Relaxed structures: In2GaAlO4

Biaxial strain was applied to In2GaAlO4 in the (0001) plane. Positive strain is tensile. The atoms and the rest of the lattice relaxed, so that the only stress is the imposed one.

In2GaAlO4 (P-31m), -0.5% biaxial strain in the (0001) plane, relaxed in PBE (VASP):
{"group": "P-31m", "cell": {"a": 5.148, "c": 13.16}, "sites": [["Al", "1a", 0, 0, 0], ["Al", "2d", "1/3", "2/3", 0.5], ["Ga", "1b", 0, 0, 0.5], ["Ga", "2c", "1/3", "2/3", 0], ["In", "6k", 0, 0.3333, 0.251], ["O", "6k", 0, 0.3217, 0.077], ["O", "6k", 0, 0.3449, 0.4252]]}

In2GaAlO4 (P-31m), -1% biaxial strain in the (0001) plane, relaxed in PBE (VASP):
{"group": "P-31m", "cell": {"a": 5.122, "c": 13.174}, "sites": [["Al", "1a", 0, 0, 0], ["Al", "2d", "1/3", "2/3", 0.5], ["Ga", "1b", 0, 0, 0.5], ["Ga", "2c", "1/3", "2/3", 0], ["In", "6k", 0, 0.3333, 0.251], ["O", "6k", 0, 0.3216, 0.0773], ["O", "6k", 0, 0.3449, 0.425]]}

In2GaAlO4 (P-31m), -1.5% biaxial strain in the (0001) plane, relaxed in PBE (VASP):
{"group": "P-31m", "cell": {"a": 5.096, "c": 13.188}, "sites": [["Al", "1a", 0, 0, 0], ["Al", "2d", "1/3", "2/3", 0.5], ["Ga", "1b", 0, 0, 0.5], ["Ga", "2c", "1/3", "2/3", 0], ["In", "6k", 0, 0.3333, 0.251], ["O", "6k", 0, 0.3216, 0.0776], ["O", "6k", 0, 0.345, 0.4247]]}

In2GaAlO4 (P-31m), -1.5% biaxial strain in the (0001) plane, other dimensions held, relaxed in PBE (VASP):
{"group": "P-31m", "cell": {"a": 5.096, "c": 13.145}, "sites": [["Al", "1a", 0, 0, 0], ["Al", "2d", "1/3", "2/3", 0.5], ["Ga", "1b", 0, 0, 0.5], ["Ga", "2c", "1/3", "2/3", 0], ["In", "6k", 0, 0.3333, 0.251], ["O", "6k", 0, 0.3216, 0.0776], ["O", "6k", 0, 0.345, 0.4247]]}
